Mg2SiSn (I4/mmm)

This crystal was built from Mg2AlSn (I4/mmm) by replacing Al by Si.

Our DFT code relaxed the cell in r2SCAN, with our DFT code's soft PAW datasets, plane waves to 500 eV, Gaussian smearing of 0.1 eV. A copy was also relaxed with PBEsol (our DFT code).

Computing times, on virtual CPUs of a shared AMD EPYC server
Method | k-points | One run
r2SCAN (our DFT code) | 12×12×12 | 46 s on 1 CPU
PBEsol (our DFT code) | 12×12×12 | 26 s on 1 CPU
r2SCAN+D3(BJ) (our DFT code) | 12×12×12 | 25 s on 1 CPU
SCAN+rVV10 (VASP) | 12×12×12 | not given
HSE06 (our DFT code) | 10×10×10 | 21 s on 8 CPUs
HISS+SOC (our DFT code) | 10×10×10 | 72 s on 16 CPUs
One run is the wall time to compute the 4-atom cell from scratch, at fixed geometry with those k-points, plus any analysis of its bands, orbitals and charges, which differs between methods.

A machine-learned potential finds that this structure, once disturbed, distorts and gains at least 63 meV per atom. The plasma energy is the unscreened one, from the bands' slopes on the Fermi surface, which was sampled on a fine grid of its own, and not on the k-mesh. It is not the plasmon's energy, which is shifted by transitions between bands. Among metals that have been measured, Drude fits to optical data mostly come within 10% of such values for simple and noble metals. They are up to about 40% lower for transition metals and their compounds, and lower still for strongly correlated ones. The mean over directions is a root mean square. The product ρλ of resistivity and mean free path follows from the Fermi surface alone, which was sampled on a fine grid of its own, and not on the k-mesh. It assumes one mean free path λ for all electrons, and gives neither ρ nor λ by itself. The smaller it is, the less resistivity a thin film's or wire's surfaces add. As a guide to real films it is rough: among metals that have been measured, fits to resistivity against thickness match it for some, and are larger for most, at times tenfold. The mean over directions is a harmonic one, and can be far from the value in any one direction: here the values in the basal plane and along c differ by a factor of up to 1.5.

The crystal is tetragonal (I4/mmm). Its primitive cell in extended XYZ format, in Å:
4
Lattice="-2.225 2.225 4.1212 2.225 -2.225 4.1212 2.225 2.225 -4.1212" pbc="T T T"
Mg 0 2.225 2.061
Mg 2.225 0 2.061
Si 0 0 0
Sn 0 0 4.121

At 0 K, PBEsol finds no imaginary vibration at the zone centre, though the hybrid HSE06 in our DFT code finds almost no stiffness against one strain. In r2SCAN it is unstable against its elements.

Property | r2SCAN | PBEsol
Formation energy (eV/atom) | 0.079 | −0.013
Volume per atom (Å³) | 20.40 | 20.19
Drude plasma energy (mean over directions), in eV | 9.09 | 9.05
Resistivity times mean free path, ρλ (mean over directions), in 10⁻¹⁶ Ω m² | 8.52 | 8.12

It has no band gap in r2SCAN. It has none in HSE06 or HISS+SOC either.